Orthorhombic Ag2ScF5 from first principles

Ag2ScF5 was built from Ag2AlF5 (Immm) by replacing Al by Sc.

Structure relaxed by r2SCAN in our DFT code. Also run on that structure: the hybrid HSE06 (VASP). Relaxed separately: PBEsol (our DFT code).

Computing times, on virtual CPUs of a shared AMD EPYC server
Method | k-points | One run
r2SCAN (our DFT code) | 7×7×7 | 51 s on 1 CPU
PBEsol (our DFT code) | 7×7×7 | 30 s on 1 CPU
r2SCAN+D3(BJ)-ATM (our DFT code) | 7×7×7 | 32 s on 1 CPU
CAM-B3LYP (our DFT code) | 4×4×4 | 77 s on 1 CPU
HSE06 (VASP) | 4×4×4 | not given
HSE06+BSE (VASP) | 7×7×7 | not given
One run is the wall time to compute the 8-atom cell from scratch, at fixed geometry with those k-points, plus any analysis of its bands, orbitals and charges, which differs between methods. The time of a method with +BSE in its name includes its semilocal bands and screening, but not the run whose gap it borrows.

The crystal is orthorhombic (Immm). Its primitive cell in JSON:
{"lattice_angstrom": [[-4.0225, 0.0, 0.0], [0.0, 5.6454, 0.0], [2.0112, -2.8227, -5.0839]], "species": ["F", "F", "F", "F", "F", "Sc", "Ag", "Ag"], "fractional": [[0.5, 0.0, 0.0], [0.8605, 0.1118, 0.7211], [0.1395, 0.8882, 0.2789], [0.8605, 0.6093, 0.7211], [0.1395, 0.3907, 0.2789], [0.0, 0.0, 0.0], [0.6488, 0.6488, 0.2977], [0.3512, 0.3512, 0.7023]]}

Band gap (eV): r2SCAN gives 2.03, HSE06 gives 3.49, PBEsol gives 1.42
Formation energy (eV/atom): r2SCAN gives −2.707, PBEsol gives −2.394
Volume per atom (Å³): r2SCAN gives 14.43, PBEsol gives 14.23
Mean static permittivity: r2SCAN gives 9.1, PBEsol gives 10.8
Harmonic-mean electron mass (m_e): r2SCAN gives 0.629, PBEsol gives 0.618

In r2SCAN the gap is indirect; the valence edge is mainly Ag d and F p; the conduction edge is mainly Ag s. CAM-B3LYP typically makes a semiconductor's gap 2.5 eV too wide. The hybrid CAM-B3LYP in our DFT code disagrees on the band gap, giving 6.71 eV. Excitons were added by the Bethe-Salpeter equation (HSE06+BSE, in VASP), on r2SCAN bands moved rigidly to the gap of HSE06. In tests, such excitons' binding energies lay 10 to 90% above those of published calculations. The ions are held still. In a polar crystal their screening weakens the real binding, at times severalfold if it is well under 1 eV. In HSE06+BSE, the lowest direct exciton's binding energy is 1.40 eV. The binding energy counts from the smallest direct gap, and that exciton is dark or weak.

At 0 K, r2SCAN finds no imaginary vibration at the zone centre, though PBEsol finds it unstable against strain.